Relaxed structures: Fe3As

In Fe3As, one As atom in 8 was replaced by Al, Si or Pb. All runs used one cell of 32 atoms, in which the atoms and the lattice relaxed.

Al substituting for As in Fe3As (Pm-3n), 1 in 8, spin-polarized, relaxed in PBEsol:
{"group": "Im-3", "cell": {"a": 9.073}, "sites": [["Al", "2a", 0, 0, 0], ["As", "6b", 0, 0, 0.5], ["As", "8c", 0.25, 0.25, 0.25], ["Fe", "24g", 0, 0.125, 0.2498], ["Fe", "24g", 0, 0.375, 0.2494]]}

Al substituting for As in Fe3As (Pm-3n), 1 in 8, spin-polarized, relaxed in r2SCAN:
{"group": "Im-3", "cell": {"a": 9.257}, "sites": [["Al", "2a", 0, 0, 0], ["As", "6b", 0, 0, 0.5], ["As", "8c", 0.25, 0.25, 0.25], ["Fe", "24g", 0, 0.1249, 0.2482], ["Fe", "24g", 0, 0.375, 0.2498]]}

Si substituting for As in Fe3As (Pm-3n), 1 in 8, spin-polarized, relaxed in PBEsol:
{"group": "Im-3", "cell": {"a": 9.054}, "sites": [["As", "6b", 0, 0, 0.5], ["As", "8c", 0.25, 0.25, 0.25], ["Fe", "24g", 0, 0.1244, 0.2457], ["Fe", "24g", 0, 0.3749, 0.2501], ["Si", "2a", 0, 0, 0]]}

Si substituting for As in Fe3As (Pm-3n), 1 in 8, spin-polarized, relaxed in r2SCAN:
{"group": "Im-3", "cell": {"a": 9.227}, "sites": [["As", "6b", 0, 0, 0.5], ["As", "8c", 0.25, 0.25, 0.25], ["Fe", "24g", 0, 0.1243, 0.2447], ["Fe", "24g", 0, 0.3749, 0.2505], ["Si", "2a", 0, 0, 0]]}

Pb substituting for As in Fe3As (Pm-3n), 1 in 8, spin-polarized, relaxed in PBEsol:
{"group": "Im-3", "cell": {"a": 9.159}, "sites": [["As", "6b", 0, 0, 0.5], ["As", "8c", 0.25, 0.25, 0.25], ["Fe", "24g", 0, 0.1273, 0.2629], ["Fe", "24g", 0, 0.3752, 0.2493], ["Pb", "2a", 0, 0, 0]]}

Pb substituting for As in Fe3As (Pm-3n), 1 in 8, spin-polarized, relaxed in r2SCAN:
{"group": "Im-3", "cell": {"a": 9.334}, "sites": [["As", "6b", 0, 0, 0.5], ["As", "8c", 0.25, 0.25, 0.25], ["Fe", "24g", 0, 0.1272, 0.2617], ["Fe", "24g", 0, 0.3752, 0.2489], ["Pb", "2a", 0, 0, 0]]}
